Relaxed structures: Ca3Cu2O4Cl2

A uniaxial stress strained Ca3Cu2O4Cl2 along [001]. Positive strain is tensile. Indices refer to the conventional cell of the ordered crystal (I4/mmm). The atoms and the rest of the lattice relaxed, so that the only stress is the imposed one.

Ca3Cu2O4Cl2 (I4/mmm), relaxed in PBEsol (our DFT code):
{"group": "I4/mmm", "cell": {"a": 3.819, "c": 21.136}, "sites": [["Ca", "2a", 0, 0, 0], ["Ca", "4e", 0, 0, 0.1477], ["Cl", "4e", 0, 0, 0.2979], ["Cu", "4e", 0, 0, 0.4297], ["O", "8g", 0, 0.5, 0.075]]}

Ca3Cu2O4Cl2 (I4/mmm), -2.4% uniaxial strain along [001], relaxed in r2SCAN (our DFT code):
{"group": "I4/mmm", "cell": {"a": 3.846, "c": 21.021}, "sites": [["Ca", "2a", 0, 0, 0], ["Ca", "4e", 0, 0, 0.1483], ["Cl", "4e", 0, 0, 0.2974], ["Cu", "4e", 0, 0, 0.4291], ["O", "8g", 0, 0.5, 0.0751]]}

Ca3Cu2O4Cl2 (I4/mmm), -2.4% uniaxial strain along [001], relaxed in PBE (VASP):
{"group": "I4/mmm", "cell": {"a": 3.888, "c": 21.424}, "sites": [["Ca", "2a", 0, 0, 0], ["Ca", "4e", 0, 0, 0.1478], ["Cl", "4e", 0, 0, 0.2979], ["Cu", "4e", 0, 0, 0.4293], ["O", "8g", 0, 0.5, 0.0751]]}

Ca3Cu2O4Cl2 (I4/mmm), -2.4% uniaxial strain along [001], relaxed in PBEsol (our DFT code):
{"group": "I4/mmm", "cell": {"a": 3.83, "c": 20.629}, "sites": [["Ca", "2a", 0, 0, 0], ["Ca", "4e", 0, 0, 0.1499], ["Cl", "4e", 0, 0, 0.2961], ["Cu", "4e", 0, 0, 0.4292], ["O", "8g", 0, 0.5, 0.076]]}

Ca3Cu2O4Cl2 (I4/mmm), -1.2% uniaxial strain along [001], relaxed in r2SCAN (our DFT code):
{"group": "I4/mmm", "cell": {"a": 3.841, "c": 21.28}, "sites": [["Ca", "2a", 0, 0, 0], ["Ca", "4e", 0, 0, 0.1471], ["Cl", "4e", 0, 0, 0.2985], ["Cu", "4e", 0, 0, 0.4294], ["O", "8g", 0, 0.5, 0.0745]]}

Ca3Cu2O4Cl2 (I4/mmm), -1.2% uniaxial strain along [001], relaxed in PBE (VASP):
{"group": "I4/mmm", "cell": {"a": 3.883, "c": 21.687}, "sites": [["Ca", "2a", 0, 0, 0], ["Ca", "4e", 0, 0, 0.1464], ["Cl", "4e", 0, 0, 0.2992], ["Cu", "4e", 0, 0, 0.4297], ["O", "8g", 0, 0.5, 0.0745]]}

Ca3Cu2O4Cl2 (I4/mmm), -1.2% uniaxial strain along [001], relaxed in PBEsol (our DFT code):
{"group": "I4/mmm", "cell": {"a": 3.824, "c": 20.882}, "sites": [["Ca", "2a", 0, 0, 0], ["Ca", "4e", 0, 0, 0.1489], ["Cl", "4e", 0, 0, 0.2969], ["Cu", "4e", 0, 0, 0.4295], ["O", "8g", 0, 0.5, 0.0755]]}

Ca3Cu2O4Cl2 (I4/mmm), +1.2% uniaxial strain along [001], relaxed in r2SCAN (our DFT code):
{"group": "I4/mmm", "cell": {"a": 3.832, "c": 21.796}, "sites": [["Ca", "2a", 0, 0, 0], ["Ca", "4e", 0, 0, 0.1443], ["Cl", "4e", 0, 0, 0.3011], ["Cu", "4e", 0, 0, 0.4303], ["O", "8g", 0, 0.5, 0.0732]]}

Ca3Cu2O4Cl2 (I4/mmm), +1.2% uniaxial strain along [001], relaxed in PBE (VASP):
{"group": "I4/mmm", "cell": {"a": 3.874, "c": 22.214}, "sites": [["Ca", "2a", 0, 0, 0], ["Ca", "4e", 0, 0, 0.1434], ["Cl", "4e", 0, 0, 0.3024], ["Cu", "4e", 0, 0, 0.4308], ["O", "8g", 0, 0.5, 0.073]]}

Ca3Cu2O4Cl2 (I4/mmm), +1.2% uniaxial strain along [001], relaxed in PBEsol (our DFT code):
{"group": "I4/mmm", "cell": {"a": 3.815, "c": 21.39}, "sites": [["Ca", "2a", 0, 0, 0], ["Ca", "4e", 0, 0, 0.1464], ["Cl", "4e", 0, 0, 0.2992], ["Cu", "4e", 0, 0, 0.4302], ["O", "8g", 0, 0.5, 0.0743]]}

Ca3Cu2O4Cl2 (I4/mmm), +2.4% uniaxial strain along [001], relaxed in r2SCAN (our DFT code):
{"group": "I4/mmm", "cell": {"a": 3.828, "c": 22.055}, "sites": [["Ca", "2a", 0, 0, 0], ["Ca", "4e", 0, 0, 0.1428], ["Cl", "4e", 0, 0, 0.3027], ["Cu", "4e", 0, 0, 0.4309], ["O", "8g", 0, 0.5, 0.0725]]}

Ca3Cu2O4Cl2 (I4/mmm), +2.4% uniaxial strain along [001], relaxed in PBE (VASP):
{"group": "I4/mmm", "cell": {"a": 3.871, "c": 22.478}, "sites": [["Ca", "2a", 0, 0, 0], ["Ca", "4e", 0, 0, 0.1418], ["Cl", "4e", 0, 0, 0.3041], ["Cu", "4e", 0, 0, 0.4313], ["O", "8g", 0, 0.5, 0.0723]]}

Ca3Cu2O4Cl2 (I4/mmm), +2.4% uniaxial strain along [001], relaxed in PBEsol (our DFT code):
{"group": "I4/mmm", "cell": {"a": 3.811, "c": 21.643}, "sites": [["Ca", "2a", 0, 0, 0], ["Ca", "4e", 0, 0, 0.145], ["Cl", "4e", 0, 0, 0.3006], ["Cu", "4e", 0, 0, 0.4307], ["O", "8g", 0, 0.5, 0.0737]]}

Ca3Cu2O4Cl2 (I4/mmm), +2.4% uniaxial strain along [001], other dimensions held, relaxed in r2SCAN (our DFT code):
{"group": "I4/mmm", "cell": {"a": 3.836, "c": 22.055}, "sites": [["Ca", "2a", 0, 0, 0], ["Ca", "4e", 0, 0, 0.1428], ["Cl", "4e", 0, 0, 0.3027], ["Cu", "4e", 0, 0, 0.4308], ["O", "8g", 0, 0.5, 0.0725]]}

Ca3Cu2O4Cl2 (I4/mmm), +2.4% uniaxial strain along [001], other dimensions held, relaxed in PBE (VASP):
{"group": "I4/mmm", "cell": {"a": 3.878, "c": 22.478}, "sites": [["Ca", "2a", 0, 0, 0], ["Ca", "4e", 0, 0, 0.1417], ["Cl", "4e", 0, 0, 0.3042], ["Cu", "4e", 0, 0, 0.4312], ["O", "8g", 0, 0.5, 0.0722]]}

Ca3Cu2O4Cl2 (I4/mmm), +2.4% uniaxial strain along [001], other dimensions held, relaxed in PBEsol (our DFT code):
{"group": "I4/mmm", "cell": {"a": 3.819, "c": 21.643}, "sites": [["Ca", "2a", 0, 0, 0], ["Ca", "4e", 0, 0, 0.1449], ["Cl", "4e", 0, 0, 0.3007], ["Cu", "4e", 0, 0, 0.4306], ["O", "8g", 0, 0.5, 0.0736]]}
